AuNi3In4 (P3m1)

This crystal was derived from AuCu3In4 (P3m1; itself made from Cu by substitution) by replacing Cu by Pd, then replacing Pd by Ni.

How was it computed?
VASP relaxed the cell in PBEsol, with PBE PAW potentials (Ni, In_d, Au), a 450 eV cutoff, Gaussian smearing of 0.1 eV.

Computing times, on virtual CPUs of a shared server
Method | k-points | One run
PBEsol (VASP) | 14×14×2 | 2.5 min on 4 CPUs
One run is the wall time to compute the 8-atom cell from scratch, at fixed geometry with those k-points, plus any analysis of its bands, orbitals and charges, which differs between methods.

A machine-learned potential finds that this structure, once disturbed, distorts and gains at least 212 meV per atom. The density of states is a broadened average over interpolated bands, and can be 20% or more from the value at the Fermi level itself. The properties listed below are for a state with no moment on Ni.

What does the calculation predict?
Property | PBEsol
Formation energy (eV/atom) | 0.123
Volume per atom (Å³) | 17.57
Density of states at E_F (states/eV per atom) | 0.67

It has no band gap in PBEsol, and the states at the Fermi level are mainly Ni d. The machine-learned potential PET-OMat-S has no result, as it relaxes the crystal to another structure.

What is known of its stability?
In PBEsol it is unstable against its elements.

Where are the atoms?
The crystal is trigonal (P3m1). Its primitive cell in extended XYZ format, in Å:
8
Lattice="3.2009 0 0 -1.6005 2.7721 0 0 0 15.8374" pbc="T T T"
Ni 0 0 15.521
Ni 1.6 0.924 5.965
Ni 1.6 0.924 14.063
In 0 1.848 1.485
In 0 0 4.11
In 0 0 7.821
In 0 0 12.258
Au 0 1.848 10.043